Relaxed structures: Ag3GaBi3S8

One point defect at a time was put into Ag3GaBi3S8: Ga-on-Ag antisite; O interstitial. The perfect cell has 30 atoms. Its lattice was held, and the atoms relaxed.

Ag3GaBi3S8 (R-3m), relaxed in r2SCAN+D3(BJ)-ATM:
{"group": "R-3m", "cell": {"a": 7.805, "c": 18.753}, "sites": [["Ag", "9d", 0, 0.5, 0.5], ["Bi", "9e", 0, 0.5, 0], ["Ga", "3a", 0, 0, 0], ["S", "6c", 0, 0, 0.2464], ["S", "18h", 0.0338, 0.5169, 0.7463]]}

A neutral Ga-on-Ag antisite in Ag3GaBi3S8 (R-3m), 30-atom cell, relaxed in r2SCAN:
{"group": "C2/m", "cell": {"a": 13.572, "b": 7.836, "c": 13.385, "beta": 109.75}, "sites": [["Ag", "2a", 0, 0, 0], ["Ag", "4e", 0.25, 0.25, 0], ["Ag", "4f", 0.25, 0.25, 0.5], ["Bi", "4i", 0.248, 0, 0.7512], ["Bi", "8j", 0.0038, 0.2504, 0.2521], ["Ga", "2d", 0, 0.5, 0.5], ["Ga", "4i", 0.2372, 0.5, 0.7398], ["S", "4i", 0.1224, 0.5, 0.3876], ["S", "4i", 0.1264, 0, 0.8781], ["S", "4i", 0.1374, 0.5, 0.8622], ["S", "4i", 0.1499, 0, 0.3681], ["S", "8j", 0.118, 0.2846, 0.6174], ["S", "8j", 0.1464, 0.2327, 0.1381]]}

A neutral Ga-on-Ag antisite in Ag3GaBi3S8 (R-3m), 30-atom cell, relaxed in PBEsol:
{"group": "C2/m", "cell": {"a": 13.454, "b": 7.768, "c": 13.121, "beta": 109.99}, "sites": [["Ag", "2d", 0, 0.5, 0.5], ["Ag", "4e", 0.25, 0.25, 0], ["Ag", "4f", 0.25, 0.25, 0.5], ["Bi", "4i", 0.2477, 0.5, 0.2489], ["Bi", "8j", 0.0025, 0.2504, 0.75], ["Ga", "2a", 0, 0, 0], ["Ga", "4i", 0.2421, 0, 0.2446], ["S", "4i", 0.1229, 0, 0.8899], ["S", "4i", 0.1292, 0.5, 0.3817], ["S", "4i", 0.1396, 0, 0.3678], ["S", "4i", 0.1489, 0.5, 0.8709], ["S", "8j", 0.1223, 0.2178, 0.1194], ["S", "8j", 0.1433, 0.2718, 0.6331]]}

A neutral Ga-on-Ag antisite in Ag3GaBi3S8 (R-3m), 30-atom cell, relaxed in r2SCAN+D3(BJ)-ATM:
{"group": "C2/m", "cell": {"a": 13.519, "b": 7.805, "c": 13.289, "beta": 109.82}, "sites": [["Ag", "2a", 0, 0, 0], ["Ag", "4e", 0.25, 0.25, 0], ["Ag", "4f", 0.25, 0.25, 0.5], ["Bi", "4i", 0.2482, 0, 0.7503], ["Bi", "8j", 0.0031, 0.2501, 0.2516], ["Ga", "2d", 0, 0.5, 0.5], ["Ga", "4i", 0.2389, 0.5, 0.7411], ["S", "4i", 0.1217, 0.5, 0.3883], ["S", "4i", 0.1276, 0, 0.8783], ["S", "4i", 0.1381, 0.5, 0.8638], ["S", "4i", 0.1488, 0, 0.3686], ["S", "8j", 0.1191, 0.2836, 0.6177], ["S", "8j", 0.1449, 0.2323, 0.1368]]}

A neutral O interstitial in Ag3GaBi3S8 (R-3m), 30-atom cell, relaxed in r2SCAN:
31
Lattice="-3.9178 6.7858 0 3.9178 6.7858 0 0 -4.5238 -12.5969" pbc="T T T"
Bi -1.915 -1.145 -12.535
Ga -3.859 2.231 -12.535
Bi 0.037 2.235 -12.535
Bi -1.913 5.631 -12.533
S -2.05 1.187 -11.059
S 0.066 -2.547 -11.043
S 2.242 1.221 -11.043
S 0.04 4.504 -10.884
Ag -1.877 3.329 -9.439
Ag 1.992 3.377 -9.39
Ag 0.099 6.751 -9.439
S 0.09 8.999 -7.962
S -1.726 5.524 -7.826
S 0.001 2.533 -7.695
S 1.727 5.523 -7.695
Bi -3.798 4.495 -6.374
Bi -1.871 7.832 -6.374
Ga -0.066 4.565 -6.254
Bi -1.921 1.112 -6.216
O 2.663 2.99 -5.096
S -1.848 3.543 -4.772
S -0.072 6.619 -4.772
S 0.061 -0.032 -4.651
S 1.383 3.729 -4.445
Ag -0.048 2.159 -3.074
Ag -1.94 5.647 -3.082
Ag 2.027 5.753 -3.074
S 0.012 4.52 -1.528
S 2.24 7.758 -1.462
S -2.096 7.761 -1.418
S 0.069 11.511 -1.418

A neutral O interstitial in Ag3GaBi3S8 (R-3m), 30-atom cell, relaxed in PBEsol:
31
Lattice="-3.8838 6.7269 0 3.8838 6.7269 0 0 -4.4846 -12.3307" pbc="T T T"
Bi -1.906 -1.136 -12.27
Ga -3.829 2.214 -12.267
Bi 0.034 2.223 -12.27
Bi -1.904 5.587 -12.27
S 0.051 -2.522 -10.774
S -2.053 1.189 -10.791
S 2.212 1.221 -10.774
S 0.033 4.469 -10.608
Ag -1.866 3.304 -9.242
Ag 1.975 3.347 -9.189
Ag 0.093 6.696 -9.242
S 0.097 8.916 -7.843
S -1.692 5.465 -7.709
S 0.012 2.505 -7.571
S 1.723 5.468 -7.571
Bi -3.764 4.464 -6.247
Bi -1.862 7.759 -6.247
Bi -1.909 1.105 -6.079
Ga -0.06 4.522 -6.123
O 2.678 2.941 -4.951
S -1.81 3.513 -4.632
S -0.061 6.543 -4.632
S 0.071 -0.038 -4.514
S 1.384 3.689 -4.323
Ag -0.047 2.149 -3.01
Ag -1.922 5.597 -3.014
Ag 2.002 5.698 -3.01
S 0.001 4.487 -1.532
S 2.215 7.694 -1.464
S -2.097 7.697 -1.427
S 0.055 11.426 -1.427

A neutral O interstitial in Ag3GaBi3S8 (R-3m), 30-atom cell, relaxed in r2SCAN+D3(BJ)-ATM:
31
Lattice="-3.9027 6.7597 0 3.9027 6.7597 0 0 -4.5065 -12.502" pbc="T T T"
Bi -1.911 -1.14 -12.441
Ga -3.849 2.226 -12.439
Bi 0.034 2.23 -12.441
Bi -1.91 5.613 -12.441
S -2.047 1.185 -10.966
S 0.057 -2.527 -10.95
S 2.22 1.219 -10.95
S 0.034 4.49 -10.797
Ag -1.871 3.317 -9.368
Ag 0.097 6.726 -9.368
Ag 1.983 3.365 -9.317
S 0.094 8.962 -7.909
S -1.716 5.501 -7.778
S 0.008 2.515 -7.649
S 1.732 5.5 -7.649
Bi -3.782 4.478 -6.325
Bi -1.864 7.801 -6.325
Bi -1.912 1.107 -6.168
Ga -0.058 4.543 -6.208
O 2.675 2.965 -5.042
S -1.834 3.522 -4.725
S -0.062 6.592 -4.725
S 0.068 -0.036 -4.61
S 1.389 3.708 -4.407
Ag -0.051 2.151 -3.052
Ag -1.931 5.625 -3.058
Ag 2.017 5.733 -3.052
S 0.006 4.506 -1.525
S 2.217 7.736 -1.456
S -2.094 7.739 -1.419
S 0.059 11.468 -1.419
